Crystal record: In4TeS (Amm2)

In4TeS was built from In2Se (Cmcm) by replacing 50% of the Se by S in an ordered pattern, then replacing Se by Te.

Method
Structure relaxed by r2SCAN in our DFT code. Relaxed separately: the hybrid HSE06 (our DFT code), PBEsol (our DFT code) and the machine-learned potential PET-MAD-S 1.6.

Computing times, on virtual CPUs of a shared Intel Xeon server
Method | k-points | One run
r2SCAN (our DFT code) | 6×9×9 | 1.7 min on 2 CPUs
r2SCAN (VASP) | 6×9×9 | not given
PBEsol (our DFT code) | 6×9×9 | 1.8 min on 2 CPUs
r2SCAN+SOC (our DFT code) | 6×9×9 | 5.3 min on 2 CPUs
HSE06 (our DFT code) | 6×9×9 | 2.7 min on 8 CPUs
HSE12s (our DFT code) | 6×9×9 | 2.9 min on 8 CPUs
PET-MAD-S 1.6 | n/a | under 1 s on 1 CPU
One run is the wall time to compute the 6-atom cell from scratch, at fixed geometry with those k-points, plus any analysis of its bands, orbitals and charges, which differs between methods.

A machine-learned potential finds that this structure, once disturbed, distorts and gains at least 6 meV per atom. The formation energy's elemental references include the S8 molecule. HSE06 tends to make a metal's bands too wide and its moments too large, so a GGA is often nearer to measurement. The density of states is a broadened average over interpolated bands, and can be 20% or more from the value at the Fermi level itself.

Structure
data_In4TeS
_symmetry_space_group_name_H-M 'Amm2'
_symmetry_Int_Tables_number 38
_cell_length_a 6.15
_cell_length_b 4.204
_cell_length_c 13.073
_cell_angle_alpha 90
_cell_angle_beta 90
_cell_angle_gamma 90
loop_
_atom_site_label
_atom_site_fract_x
_atom_site_fract_y
_atom_site_fract_z
S1 0 0 0.6706
Te1 0.5 0 0.3294
In1 0 0 0.0244
In2 0.5 0 0.9955
In3 0 0 0.3181
In4 0.5 0 0.6619

Stability
At 0 K, PET-MAD-S 1.6 finds it unstable, with imaginary vibration at the zone centre (down to 77i cm⁻¹).

Properties
Formation energy (eV/atom): r2SCAN gives −0.309, HSE06 gives −0.241, PBEsol gives −0.208, PET-MAD-S 1.6 gives −0.310
Volume per atom (Å³): r2SCAN gives 28.17, HSE06 gives 28.56, PBEsol gives 27.08, PET-MAD-S 1.6 gives 27.94
Density of states within 0.4 eV of E_F (states/eV per atom): r2SCAN gives 0.31, HSE06 gives 0.26, PBEsol gives 0.36

It has no band gap in r2SCAN, and the states at the Fermi level are mainly In p and In s. It has none in HSE06 or HSE12s either.